Relaxed structures: Sn6GeO8

One point defect at a time was put into Sn6GeO8: O vacancy (site 1 of 4); Ge interstitial. The perfect cell has 30 atoms. Its lattice was held, and the atoms relaxed.

Sn6GeO8 (P63mc), relaxed in r2SCAN:
{"group": "P6_3mc", "cell": {"a": 7.451, "c": 12.068}, "sites": [["Ge", "2b", "1/3", "2/3", 0.595], ["O", "2b", "1/3", "2/3", 0.1159], ["O", "2b", "1/3", "2/3", 0.7415], ["O", "6c", 0.0747, 0.5373, 0.5458], ["O", "6c", 0.196, 0.3921, 0.9201], ["Sn", "6c", 0.017, 0.5085, 0.8527], ["Sn", "6c", 0.1751, 0.3501, 0.0914]]}

A neutral O vacancy (site 1 of 4) in Sn6GeO8 (P63mc), 30-atom cell, relaxed in r2SCAN:
29
Lattice="7.4505 0 0 -3.7253 6.4523 0 0 0 12.0681" pbc="T T T"
O 5.133 2.964 0.534
O 3.665 0.469 0.598
O 2.239 2.939 0.598
Sn 1.795 5.338 0.786
Sn 0.104 2.28 1.136
Sn -1.698 5.402 1.136
Ge 3.71 2.142 1.165
O 0.064 4.338 1.357
O 3.745 2.162 2.927
Sn 5.408 3.122 4.123
Sn 3.691 0.061 4.327
Sn 1.898 3.166 4.327
O 2.181 1.259 5.123
O 5.243 1.261 5.059
O 3.714 3.91 5.059
O -1.461 3.458 6.622
O 1.427 3.453 6.583
O -0.022 5.961 6.583
Sn 5.555 1.203 7.115
Sn 3.819 4.21 7.115
Sn 1.984 1.146 7.208
Ge -0.005 4.299 7.17
O 3.757 2.169 7.456
O -0.001 4.301 8.935
Sn 1.688 3.407 10.267
Sn 0.07 6.211 10.267
Sn -1.86 3.227 10.425
O -0.005 2.543 11.117
O -1.526 5.177 11.117

A neutral O vacancy (site 1 of 4) in Sn6GeO8 (P63mc), 30-atom cell, relaxed in PBEsol:
29
Lattice="7.3963 0 0 -3.6982 6.4054 0 0 0 12.0109" pbc="T T T"
O 3.674 0.471 0.564
O 2.245 2.946 0.564
O 5.155 2.976 0.576
Sn 1.805 5.312 0.815
Sn 0.043 2.245 1.131
Sn -1.732 5.32 1.131
Ge 3.707 2.14 1.165
O 0.069 4.31 1.383
O 3.685 2.127 2.935
Sn 3.673 0.074 4.235
Sn 1.901 3.144 4.235
Sn 5.445 3.144 4.209
O 5.237 1.226 5.033
O 3.68 3.922 5.033
O 2.132 1.231 5.062
O -1.461 3.427 6.531
O 1.442 3.432 6.573
O -0.005 5.938 6.573
Sn 1.919 1.108 7.146
Sn 5.466 1.106 7.107
Sn 3.691 4.18 7.107
Ge -0.02 4.259 7.142
O 3.697 2.135 7.455
O -0.07 4.23 8.915
Sn -1.792 3.236 10.269
Sn 1.74 3.384 10.258
Sn 0.103 6.22 10.258
O 0.017 2.495 11.047
O -1.529 5.172 11.047

A neutral Ge interstitial in Sn6GeO8 (P63mc), 30-atom cell, relaxed in r2SCAN:
{"group": "P3m1", "cell": {"a": 7.451, "c": 12.068}, "sites": [["Ge", "1a", 0, 0, 0.2152], ["Ge", "1b", "1/3", "2/3", 0.5978], ["Ge", "1c", "2/3", "1/3", 0.0969], ["O", "1b", "1/3", "2/3", 0.1215], ["O", "1b", "1/3", "2/3", 0.7455], ["O", "1c", "2/3", "1/3", 0.2427], ["O", "1c", "2/3", "1/3", 0.6197], ["O", "3d", 0.0744, 0.5372, 0.5497], ["O", "3d", 0.1953, 0.3906, 0.9228], ["O", "3d", 0.3952, 0.1976, 0.4221], ["O", "3d", 0.5371, 0.0741, 0.0463], ["Sn", "3d", 0.0155, 0.5077, 0.8532], ["Sn", "3d", 0.177, 0.354, 0.0918], ["Sn", "3d", 0.3504, 0.1752, 0.5925], ["Sn", "3d", 0.5076, 0.0151, 0.3529]]}

A neutral Ge interstitial in Sn6GeO8 (P63mc), 30-atom cell, relaxed in PBEsol:
{"group": "P3m1", "cell": {"a": 7.396, "c": 12.011}, "sites": [["Ge", "1a", 0, 0, 0.2255], ["Ge", "1b", "1/3", "2/3", 0.5978], ["Ge", "1c", "2/3", "1/3", 0.0975], ["O", "1b", "1/3", "2/3", 0.1247], ["O", "1b", "1/3", "2/3", 0.7464], ["O", "1c", "2/3", "1/3", 0.2446], ["O", "1c", "2/3", "1/3", 0.6211], ["O", "3d", 0.0719, 0.536, 0.5489], ["O", "3d", 0.1922, 0.3843, 0.9215], ["O", "3d", 0.3871, 0.1936, 0.4201], ["O", "3d", 0.5356, 0.0711, 0.0466], ["Sn", "3d", 0.0117, 0.5058, 0.852], ["Sn", "3d", 0.1753, 0.3507, 0.0921], ["Sn", "3d", 0.3469, 0.1734, 0.5929], ["Sn", "3d", 0.5057, 0.0115, 0.3512]]}
